Relaxed structures: Cu2HgSiTe4

In Cu2HgSiTe4, every Si atom was replaced by Ge or Sn. Each began in the structure of Cu2HgSiTe4, and the atoms and the lattice relaxed within its symmetry.

Cu2HgSiTe4 (I-42m), relaxed in LDA (Quantum ESPRESSO):
{"group": "I-42m", "cell": {"a": 6.052, "c": 11.694}, "sites": [["Cu", "4d", 0, 0.5, 0.25], ["Hg", "2a", 0, 0, 0], ["Si", "2b", 0, 0, 0.5], ["Te", "8i", 0.2312, 0.2312, 0.6366]]}

Cu2HgGeTe4 (I-42m), relaxed in LDA (Quantum ESPRESSO):
{"group": "I-42m", "cell": {"a": 6.087, "c": 11.817}, "sites": [["Cu", "4d", 0, 0.5, 0.25], ["Ge", "2b", 0, 0, 0.5], ["Hg", "2a", 0, 0, 0], ["Te", "8i", 0.2373, 0.2373, 0.6394]]}

Cu2HgSnTe4 (I-42m), relaxed in LDA (Quantum ESPRESSO):
{"group": "I-42m", "cell": {"a": 6.154, "c": 12.17}, "sites": [["Cu", "4d", 0, 0.5, 0.25], ["Hg", "2a", 0, 0, 0], ["Sn", "2b", 0, 0, 0.5], ["Te", "8i", 0.249, 0.249, 0.6438]]}

Cu2HgGeTe4 (I-42m), held on the lattice of Cu2HgSiTe4, relaxed in r2SCAN (VASP):
{"group": "I-42m", "cell": {"a": 6.152, "c": 11.844}, "sites": [["Cu", "4d", 0, 0.5, 0.25], ["Ge", "2b", 0, 0, 0.5], ["Hg", "2a", 0, 0, 0], ["Te", "8i", 0.2354, 0.2354, 0.6384]]}

Cu2HgGeTe4 (I-42m), held on the lattice of Cu2HgSiTe4, relaxed in PBEsol (VASP):
{"group": "I-42m", "cell": {"a": 6.101, "c": 11.765}, "sites": [["Cu", "4d", 0, 0.5, 0.25], ["Ge", "2b", 0, 0, 0.5], ["Hg", "2a", 0, 0, 0], ["Te", "8i", 0.237, 0.237, 0.6395]]}

Cu2HgGeTe4 (I-42m), held on the lattice of Cu2HgSiTe4, relaxed in LDA (Quantum ESPRESSO):
{"group": "I-42m", "cell": {"a": 6.051, "c": 11.696}, "sites": [["Cu", "4d", 0, 0.5, 0.25], ["Ge", "2b", 0, 0, 0.5], ["Hg", "2a", 0, 0, 0], ["Te", "8i", 0.2373, 0.2373, 0.6395]]}
